Relaxed structures: NbMoSe3S

Biaxial strain was applied to NbMoSe3S in the (0001) plane. Positive strain is tensile. The atoms and the rest of the lattice relaxed, so that the only stress is the imposed one.

NbMoSe3S (P3m1), -3% biaxial strain in the (0001) plane, relaxed in PBE+D3(BJ) (VASP):
{"group": "P3m1", "cell": {"a": 3.223, "c": 12.569}, "sites": [["Mo", "1a", 0, 0, 0.7537], ["Nb", "1c", "2/3", "1/3", 0.241], ["S", "1a", 0, 0, 0.116], ["Se", "1a", 0, 0, 0.3822], ["Se", "1c", "2/3", "1/3", 0.6187], ["Se", "1c", "2/3", "1/3", 0.8884]]}

NbMoSe3S (P3m1), -1.5% biaxial strain in the (0001) plane, relaxed in PBE+D3(BJ) (VASP):
{"group": "P3m1", "cell": {"a": 3.273, "c": 12.49}, "sites": [["Mo", "1a", 0, 0, 0.7531], ["Nb", "1c", "2/3", "1/3", 0.2414], ["S", "1a", 0, 0, 0.1172], ["Se", "1a", 0, 0, 0.3821], ["Se", "1c", "2/3", "1/3", 0.619], ["Se", "1c", "2/3", "1/3", 0.8872]]}

NbMoSe3S (P3m1), +1.5% biaxial strain in the (0001) plane, relaxed in PBE+D3(BJ) (VASP):
{"group": "P3m1", "cell": {"a": 3.372, "c": 12.351}, "sites": [["Mo", "1a", 0, 0, 0.7523], ["Nb", "1c", "2/3", "1/3", 0.2419], ["S", "1a", 0, 0, 0.1195], ["Se", "1a", 0, 0, 0.3814], ["Se", "1c", "2/3", "1/3", 0.6197], ["Se", "1c", "2/3", "1/3", 0.8853]]}

NbMoSe3S (P3m1), +3% biaxial strain in the (0001) plane, relaxed in PBE+D3(BJ) (VASP):
{"group": "P3m1", "cell": {"a": 3.422, "c": 12.279}, "sites": [["Mo", "1a", 0, 0, 0.7521], ["Nb", "1c", "2/3", "1/3", 0.2418], ["S", "1a", 0, 0, 0.1205], ["Se", "1a", 0, 0, 0.3809], ["Se", "1c", "2/3", "1/3", 0.6201], ["Se", "1c", "2/3", "1/3", 0.8846]]}

NbMoSe3S (P3m1), +3% biaxial strain in the (0001) plane, other dimensions held, relaxed in PBE+D3(BJ) (VASP):
{"group": "P3m1", "cell": {"a": 3.422, "c": 12.44}, "sites": [["Mo", "1a", 0, 0, 0.7522], ["Nb", "1c", "2/3", "1/3", 0.2418], ["S", "1a", 0, 0, 0.1218], ["Se", "1a", 0, 0, 0.3794], ["Se", "1c", "2/3", "1/3", 0.6217], ["Se", "1c", "2/3", "1/3", 0.8832]]}
